Relaxed structures: Ba2LaTaO6

In Ba2LaTaO6, one La atom in 4 was replaced by Ce, Eu or Pb. All runs used one cell of 40 atoms, in which the atoms and the lattice relaxed.

Ce substituting for La in Ba2LaTaO6 (R-3), 1 in 4, spin-polarized, relaxed in PBEsol (our DFT code):
{"group": "R-3", "cell": {"a": 12.213, "c": 14.65}, "sites": [["Ba", "6c", 0, 0, 0.2541], ["Ba", "18f", 0.0032, 0.5014, 0.7476], ["Ce", "3a", 0, 0, 0], ["La", "9e", 0, 0.5, 0], ["O", "18f", 0.0112, 0.7236, 0.7609], ["O", "18f", 0.0213, 0.2293, 0.7505], ["O", "18f", 0.0387, 0.1491, 0.4213], ["O", "18f", 0.0664, 0.8852, 0.9128], ["Ta", "3b", 0, 0, 0.5], ["Ta", "9d", 0, 0.5, 0.5]]}

Ce substituting for La in Ba2LaTaO6 (R-3), 1 in 4, spin-polarized, relaxed in r2SCAN (VASP):
{"group": "R-3", "cell": {"a": 12.291, "c": 14.803}, "sites": [["Ba", "6c", 0, 0, 0.2526], ["Ba", "18f", 0.002, 0.5009, 0.748], ["Ce", "3a", 0, 0, 0], ["La", "9e", 0, 0.5, 0], ["O", "18f", 0.0138, 0.7273, 0.7585], ["O", "18f", 0.0188, 0.2301, 0.7533], ["O", "18f", 0.0428, 0.1497, 0.422], ["O", "18f", 0.0654, 0.8832, 0.9117], ["Ta", "3b", 0, 0, 0.5], ["Ta", "9d", 0, 0.5, 0.5]]}

Eu substituting for La in Ba2LaTaO6 (R-3), 1 in 4, spin-polarized, relaxed in PBEsol (our DFT code):
{"group": "R-3", "cell": {"a": 12.175, "c": 14.646}, "sites": [["Ba", "6c", 0, 0, 0.2545], ["Ba", "18f", 0.0066, 0.5033, 0.7483], ["Eu", "3a", 0, 0, 0], ["La", "9e", 0, 0.5, 0], ["O", "18f", 0.0072, 0.7226, 0.7649], ["O", "18f", 0.0237, 0.2309, 0.748], ["O", "18f", 0.0361, 0.1487, 0.421], ["O", "18f", 0.072, 0.8912, 0.9137], ["Ta", "3b", 0, 0, 0.5], ["Ta", "9d", 0, 0.5, 0.5]]}

Pb substituting for La in Ba2LaTaO6 (R-3), 1 in 4, relaxed in PBEsol (our DFT code):
{"group": "R-3", "cell": {"a": 12.198, "c": 14.644}, "sites": [["Ba", "6c", 0, 0, 0.2526], ["Ba", "18f", 0.0047, 0.5023, 0.7476], ["La", "9e", 0, 0.5, 0], ["O", "18f", 0.0111, 0.7237, 0.7609], ["O", "18f", 0.0211, 0.2291, 0.7507], ["O", "18f", 0.0378, 0.1491, 0.4212], ["O", "18f", 0.0665, 0.8842, 0.9125], ["Pb", "3a", 0, 0, 0], ["Ta", "3b", 0, 0, 0.5], ["Ta", "9d", 0, 0.5, 0.5]]}

Pb substituting for La in Ba2LaTaO6 (R-3), 1 in 4, relaxed in r2SCAN (VASP):
{"group": "R-3", "cell": {"a": 12.262, "c": 14.791}, "sites": [["Ba", "6c", 0, 0, 0.2518], ["Ba", "18f", 0.005, 0.5026, 0.7482], ["La", "9e", 0, 0.5, 0], ["O", "18f", 0.0108, 0.7265, 0.7616], ["O", "18f", 0.021, 0.2319, 0.7511], ["O", "18f", 0.04, 0.1494, 0.4218], ["O", "18f", 0.0695, 0.8878, 0.912], ["Pb", "3a", 0, 0, 0], ["Ta", "3b", 0, 0, 0.5], ["Ta", "9d", 0, 0.5, 0.5]]}
